PrCrB4 (Pbam)

The starting structure is Materials Project mp-1191933.

Method
VASP relaxed the atoms and the lattice in PBE, with PBE PAW potentials (B, Cr_pv, Pr_3), a 520 eV cutoff, Gaussian smearing of 0.1 eV and 5×2×8 k-points along the computed cell's own vectors. The spins are collinear and spin–orbit coupling is left out, so no moment has an orbital part. An atom's moment is the part within a sphere round it, so the atoms' moments needn't add up to the cell's. In a test, such moments on V to Ni lay typically 0.2 to 0.4 μB from measured ordered moments. In a test, a search of spin orders like the one below ended with antiparallel spins for three in four known antiferromagnets, and with parallel ones for seven in eight ferromagnets.

Computing times, on virtual CPUs of a shared Intel Xeon server
Method | k-points | Work | Runs | Total CPU time
PBE (VASP) | 5×2×8 | 1 cell of 24 atoms, relaxed | 7 | 5.5 h
A total includes any relaxation, mostly from another method's geometry, and further runs for band edges, spin states, other properties or references, whose cells and meshes can differ.

The 4f electrons of Pr are frozen in the core, as in Pr³⁺, so no computed moment includes theirs. By Hund's rules the free ion has 3.2 μB, from spin and orbit together, and a crystal's field can lower that. The PBE formation energy is against the pure elements, each relaxed by the same method, and has no fitted corrections. In a test on known compounds, such values lay typically 0.05 eV per atom from measured enthalpies, and over 0.18 in one case of ten. It doesn't show whether the crystal is stable against other compounds.

Structure
The crystal is orthorhombic (Pbam). Its 24-atom cell in JSON:
{"lattice_angstrom": [[6.0675, 0.0, 0.0], [0.0, 11.736, 0.0], [0.0, 0.0, 3.5698]], "species": ["B", "B", "B", "B", "B", "B", "B", "B", "B", "B", "B", "B", "B", "B", "B", "B", "Cr", "Cr", "Cr", "Cr", "Pr", "Pr", "Pr", "Pr"], "fractional": [[0.7747, 0.1816, 0.5], [0.2253, 0.8184, 0.5], [0.2747, 0.3184, 0.5], [0.7253, 0.6816, 0.5], [0.8572, 0.0331, 0.5], [0.1428, 0.9669, 0.5], [0.3572, 0.4669, 0.5], [0.6428, 0.5331, 0.5], [0.8888, 0.4547, 0.5], [0.1112, 0.5453, 0.5], [0.3888, 0.0453, 0.5], [0.6112, 0.9547, 0.5], [0.9755, 0.3121, 0.5], [0.0245, 0.6879, 0.5], [0.4755, 0.1879, 0.5], [0.5245, 0.8121, 0.5], [0.6208, 0.0794, 0.0], [0.3792, 0.9206, 0.0], [0.1208, 0.4206, 0.0], [0.8792, 0.5794, 0.0], [0.6217, 0.3486, 0.0], [0.3783, 0.6514, 0.0], [0.1217, 0.1514, 0.0], [0.8783, 0.8486, 0.0]]}

Spin moments in μB, without the 4f electrons of Pr, in the same order of atoms:
PBE: −0.02 0.02 0.02 −0.02 −0.02 0.02 0.02 −0.02 0.00 0.00 0.00 0.00 0.02 −0.02 −0.02 0.02 1.21 −1.21 −1.21 1.21 0.00 0.00 0.00 0.00

Results
Net spin moment of the 24-atom cell, without the 4f electrons of Pr: PBE gives 0.00 μB
Formation energy: PBE gives −0.496 eV/atom
Volume: PBE gives 10.59 Å³ per atom

In PBE the state given has antiparallel spins that cancel, and no gap or one of under 0.1 eV. Its spins started with sizes of 3 μB on Cr. The crystal was first relaxed from a start with parallel spins, and two other patterns of signs were then tried at that geometry. The lower lay 46 meV per atom of Cr below the first state, so it was relaxed in its turn and is the one given. The first had no atom with a moment of 0.1 μB or more, with a net moment of 0.00 μB for this cell. An order that wasn't tried may lie lower. The relaxation kept the symmetry of the atoms and their starting spins. Any distortions of under 0.02 Å were then averaged out.